Relaxed structures: V3Sn

In V3Sn, every V atom was replaced by Nb, Mo or Ta. Each began in the structure of V3Sn, and the atoms and the lattice relaxed within its symmetry.

V3Sn (P63/mmc), unstable to distortion according to a learned potential, relaxed in PBEsol (Quantum ESPRESSO):
{"group": "P6_3/mmc", "cell": {"a": 5.578, "c": 4.468}, "sites": [["Sn", "2c", "1/3", "2/3", 0.25], ["V", "6h", 0.1498, 0.2996, 0.75]]}

Nb3Sn (P63/mmc), unstable to distortion according to a learned potential, relaxed in PBEsol (Quantum ESPRESSO):
{"group": "P6_3/mmc", "cell": {"a": 5.897, "c": 4.896}, "sites": [["Nb", "6h", 0.1587, 0.3173, 0.75], ["Sn", "2c", "1/3", "2/3", 0.25]]}

Ta3Sn (P63/mmc), unstable to distortion according to a learned potential, relaxed in PBEsol (Quantum ESPRESSO):
{"group": "P6_3/mmc", "cell": {"a": 5.9, "c": 4.9}, "sites": [["Sn", "2c", "1/3", "2/3", 0.25], ["Ta", "6h", 0.1585, 0.3169, 0.75]]}

Ta3Sn (P63/mmc), held on the lattice of V3Sn, relaxed in PBEsol (Quantum ESPRESSO):
{"group": "P6_3/mmc", "cell": {"a": 5.578, "c": 4.468}, "sites": [["Sn", "2c", "1/3", "2/3", 0.25], ["Ta", "6h", 0.1624, 0.3248, 0.75]]}
